Trigonal Ti4Cr3C2N5 from first principles

This crystal was derived from Hf4Cr3C2N5 (R3m; itself made from HfN by substitution) by replacing Hf by Ti.

VASP relaxed the cell in r2SCAN, with PBE PAW potentials (C, N, Ti_sv, Cr), a 520 eV cutoff, Gaussian smearing of 0.1 eV. A copy was also relaxed with PBEsol (VASP) and the machine-learned potential SevenNet-0.

Computing times, on virtual CPUs of a shared Intel Xeon server
Method | k-points | One run
r2SCAN (VASP) | 11×11×11 | not given
PBEsol (VASP) | 11×11×11 | not given
rMS-RPBEl (VASP) | 11×11×11 | not given
SevenNet-0 | n/a | under 1 s on 1 CPU
PBEsol+DMFT (w2dynamics) | 14×14×14 | 35 min on 16 CPUs
One run is the wall time to compute the 14-atom cell from scratch, at fixed geometry with those k-points, plus any analysis of its bands, orbitals and charges, which differs between methods. DMFT's k-points and times are for primitive cells, which can have fewer atoms, and one run covers its bands and all the iterations of its loop.

r2SCAN tends to overstate a metal's moments. The formation energy's elemental references include diamond-cubic C. The density of states is a broadened average over interpolated bands, and can be 20% or more from the value at the Fermi level itself. The spins were started parallel, and another order may lie lower.

The crystal is trigonal, R3m (No. 160, hexagonal axes), with a = 3.000 Å, c = 50.817 Å. Its sites are C 3a (0, 0, 0.5006), 3a (0, 0, 0.0714); N 3a (0, 0, 0.6431), 3a (0, 0, 0.9286), 3a (0, 0, 0.2148), 3a (0, 0, 0.7867), 3a (0, 0, 0.3556); Cr 3a (0, 0, 0.9997), 3a (0, 0, 0.8560), 3a (0, 0, 0.1438); Ti 3a (0, 0, 0.2857), 3a (0, 0, 0.5707), 3a (0, 0, 0.4294), 3a (0, 0, 0.7140).

At 0 K, SevenNet-0 finds it unstable, with imaginary vibration at the zone centre (down to 92i cm⁻¹).

Method | Formation energy (eV/atom) | Spin moment per atom (μB) | Volume per atom (Å³) | Density of states within 0.4 eV of E_F (states/eV per atom)
r2SCAN | −1.199 | 0.54 | 9.43 | 0.40
PBEsol | −1.104 | 0.37 | 8.99 | 0.56
SevenNet-0 | −1.005 | n/a | 9.33 | n/a

It has no band gap in r2SCAN, and the states at the Fermi level are mainly Ti d and Cr d. Dynamical mean-field theory (PBEsol+DMFT in w2dynamics; U = 5.7 eV and J = 0.7 eV on Cr d; U = 4.6 eV and J = 0.57 eV on Ti d; a static U of 6 eV on N p) describes the paramagnet at 600 K. Such results depend on U and J, and some true Mott insulators stay metals. The paramagnet is a bad metal, in which d electrons of Cr scatter too strongly to form quasiparticles, so it has no mass enhancement. It has unscreened d moments of up to 2.5 μB. These are doubtful, since the loop parted the Cr sites' d counts by 0.4 electrons, which may be an artefact of its fixed density.